Relaxed structures: GeSSe

One point defect at a time was put into a sheet of GeSSe: S vacancy; Se vacancy. The perfect cell has 36 atoms. Its lattice was held, and the atoms relaxed.

A neutral Se vacancy in a sheet of GeSSe, 36-atom cell, relaxed in PBE (GPAW):
35
Lattice="-12.2462 0 0 6.1231 -10.6055 0 0 0 15.9029" pbc="T T F"
S -2.959 -8.838 6.418
S 3.01 -5.214 6.418
S -3.113 -1.856 6.418
S 6.091 -10.549 6.516
S 3.127 -8.838 6.516
S -6.156 -7.127 6.516
S 0.025 -7.061 6.531
S -3.066 -5.329 6.531
S -6.144 -3.552 6.531
S -0.021 -3.518 6.531
S -9.189 -1.741 6.531
S -6.098 -0.009 6.531
Ge -4.884 -8.838 7.682
Ge 3.973 -6.881 7.682
Ge -2.151 -0.19 7.682
Ge 1.028 -8.838 7.919
Ge -2.002 -7.056 7.911
Ge -5.107 -5.31 7.919
Ge 0.989 -5.276 7.911
Ge -2.048 -3.576 7.911
Ge -8.172 -3.494 7.911
Ge -5.134 -1.795 7.911
Ge 1.017 -1.761 7.919
Ge -8.125 -0.014 7.911
Se 2.133 -10.57 9.408
Se -4.159 -10.544 9.408
Se -1.005 -8.838 9.446
Se -4.159 -7.132 9.408
Se 2.133 -7.106 9.408
Se -7.159 -5.4 9.408
Se -4.09 -3.549 9.446
Se 2.033 -3.522 9.446
Se -1.036 -1.67 9.408
Se -1.021 -5.303 9.479
Se -7.144 -1.768 9.479
